Relaxed structures: La3RhAl3Ge2

Films of La3RhAl3Ge2 with (10-10) faces were cut to different thicknesses. Each has the bulk's composition, and bare surfaces. Indices refer to the conventional cell of the ordered crystal (P-62m). The in-plane lattice was held at the bulk's, and all atoms relaxed.

La3RhAl3Ge2 (P-62m), relaxed in PBEsol:
{"group": "P-62m", "cell": {"a": 7.195, "c": 4.367}, "sites": [["Al", "3g", 0, 0.2226, 0.5], ["Ge", "2d", "1/3", "2/3", 0.5], ["La", "3f", 0, 0.59, 0], ["Rh", "1a", 0, 0, 0]]}

The (10-10) surface of La3RhAl3Ge2 (P-62m), 6.2 Å film, relaxed in r2SCAN:
9
Lattice="4.4036 0 0 0 7.2974 0 0 0 18.1131" pbc="T T F"
La 0 5.09 6.489
Ge 2.202 7.102 6.991
Al 2.202 2.934 7.749
La 0 0.691 9.057
Rh 0 3.774 9.057
Al 2.202 5.419 9.057
Al 2.202 2.934 10.364
Ge 2.202 7.102 11.122
La 0 5.09 11.625

The (10-10) surface of La3RhAl3Ge2 (P-62m), 6.2 Å film, relaxed in PBEsol:
9
Lattice="4.3674 0 0 0 7.1941 0 0 0 18.1131" pbc="T T F"
La 0 5.023 6.526
Ge 2.184 7.052 6.995
Al 2.184 2.831 7.741
La 0 0.682 9.057
Rh 0 3.729 9.057
Al 2.184 5.344 9.057
Al 2.184 2.831 10.372
Ge 2.184 7.052 11.118
La 0 5.023 11.587

The (10-10) surface of La3RhAl3Ge2 (P-62m), 12.5 Å film, relaxed in r2SCAN:
18
Lattice="4.4036 0 0 0 7.2974 0 0 0 24.3453" pbc="T T F"
La 0 5.052 6.494
Ge 2.202 7.081 6.983
Al 2.202 2.94 7.802
La 0 0.688 8.925
Al 2.202 5.352 9.024
Rh 0 3.707 9.192
Al 2.202 2.871 10.475
Ge 2.202 7.287 11.105
La 0 5.159 11.64
La 0 1.51 12.706
Ge 2.202 3.639 13.24
Al 2.202 6.519 13.87
Rh 0 0.058 15.153
Al 2.202 1.703 15.321
La 0 4.337 15.421
Al 2.202 6.589 16.543
Ge 2.202 3.433 17.362
La 0 1.403 17.851

The (10-10) surface of La3RhAl3Ge2 (P-62m), 12.5 Å film, relaxed in PBEsol:
18
Lattice="4.3674 0 0 0 7.1941 0 0 0 24.3453" pbc="T T F"
La 0 4.993 6.572
Ge 2.184 7.042 7.037
Al 2.184 2.839 7.812
La 0 0.669 8.991
Al 2.184 5.278 9.068
Rh 0 3.67 9.208
Al 2.184 2.814 10.508
Ge 2.184 7.181 11.122
La 0 5.082 11.646
La 0 1.485 12.699
Ge 2.184 3.584 13.223
Al 2.184 6.411 13.838
Rh 0 0.073 15.138
Al 2.184 1.681 15.277
La 0 4.266 15.355
Al 2.184 6.436 16.533
Ge 2.184 3.445 17.308
La 0 1.395 17.773

The (10-10) surface of La3RhAl3Ge2 (P-62m), 18.7 Å film, relaxed in r2SCAN:
27
Lattice="4.4036 0 0 0 7.2974 0 0 0 30.5776" pbc="T T F"
La 0 5.039 6.448
Ge 2.202 7.07 6.935
Al 2.202 2.931 7.745
La 0 0.688 8.873
Al 2.202 5.342 8.981
Rh 0 3.693 9.16
Al 2.202 2.86 10.416
Ge 2.202 0 11.072
La 0 5.161 11.577
La 0 1.5 12.675
Ge 2.202 3.647 13.204
Al 2.202 6.525 13.904
Rh 0 0.021 15.289
Al 2.202 1.616 15.289
La 0 4.318 15.289
Al 2.202 6.525 16.674
Ge 2.202 3.647 17.373
La 0 1.5 17.903
La 0 5.161 19.001
Ge 2.202 0 19.506
Al 2.202 2.86 20.162
Rh 0 3.693 21.418
Al 2.202 5.342 21.597
La 0 0.688 21.705
Al 2.202 2.931 22.832
Ge 2.202 7.07 23.642
La 0 5.039 24.13

The (10-10) surface of La3RhAl3Ge2 (P-62m), 18.7 Å film, relaxed in PBEsol:
27
Lattice="4.3674 0 0 0 7.1941 0 0 0 30.5776" pbc="T T F"
La 0 4.987 6.572
Ge 2.184 7.033 7.031
Al 2.184 2.835 7.813
La 0 0.671 8.982
Al 2.184 5.277 9.071
Rh 0 3.657 9.218
Al 2.184 2.805 10.503
Ge 2.184 7.192 11.127
La 0 5.086 11.632
La 0 1.475 12.718
Ge 2.184 3.594 13.226
Al 2.184 6.408 13.898
Rh 0 0.015 15.289
Al 2.184 1.607 15.289
La 0 4.25 15.289
Al 2.184 6.408 16.679
Ge 2.184 3.594 17.351
La 0 1.475 17.859
La 0 5.086 18.945
Ge 2.184 7.192 19.451
Al 2.184 2.805 20.075
Rh 0 3.657 21.36
Al 2.184 5.277 21.507
La 0 0.671 21.596
Al 2.184 2.835 22.765
Ge 2.184 7.033 23.547
La 0 4.987 24.005
